Relaxed structures: GeSi3O8

In GeSi3O8, one Ge atom in 4 was replaced by Al or Nb. All runs used one cell of 48 atoms, in which the atoms and the lattice relaxed.

Al substituting for Ge in GeSi3O8 (Cmmm), 1 in 4, relaxed in PBE:
{"group": "Fmmm", "cell": {"a": 10.977, "b": 12.063, "c": 12.208}, "sites": [["Al", "4b", 0, 0, 0.5], ["Ge", "4a", 0, 0, 0], ["Ge", "8c", 0, 0.25, 0.25], ["O", "8i", 0, 0, 0.1569], ["O", "8i", 0, 0, 0.3422], ["O", "16j", 0.25, 0.25, 0.0971], ["O", "16m", 0, 0.25, 0.4074], ["O", "16n", 0.2499, 0, 0.1539], ["O", "16o", 0.1307, 0.0991, 0.5], ["O", "16o", 0.1314, 0.0994, 0], ["O", "32p", 0.1311, 0.1512, 0.2499], ["Si", "8f", 0.25, 0.25, 0.25], ["Si", "8g", 0.2476, 0, 0.5], ["Si", "16n", 0.1258, 0, 0.2511], ["Si", "16o", 0.1271, 0.2471, 0.5]]}

Nb substituting for Ge in GeSi3O8 (Cmmm), 1 in 4, spin-polarized, relaxed in PBE:
{"group": "Fmmm", "cell": {"a": 11.109, "b": 12.101, "c": 12.284}, "sites": [["Ge", "4a", 0, 0, 0], ["Ge", "8c", 0, 0.25, 0.25], ["Nb", "4b", 0, 0, 0.5], ["O", "8i", 0, 0, 0.1549], ["O", "8i", 0, 0, 0.3364], ["O", "16j", 0.25, 0.25, 0.0974], ["O", "16m", 0, 0.2473, 0.4081], ["O", "16n", 0.2498, 0, 0.1541], ["O", "16o", 0.129, 0.0991, 0], ["O", "16o", 0.1415, 0.1014, 0.5], ["O", "32p", 0.1308, 0.1512, 0.2492], ["Si", "8f", 0.25, 0.25, 0.25], ["Si", "8g", 0.2461, 0, 0], ["Si", "16n", 0.1277, 0, 0.2466], ["Si", "16o", 0.1284, 0.25, 0.5]]}
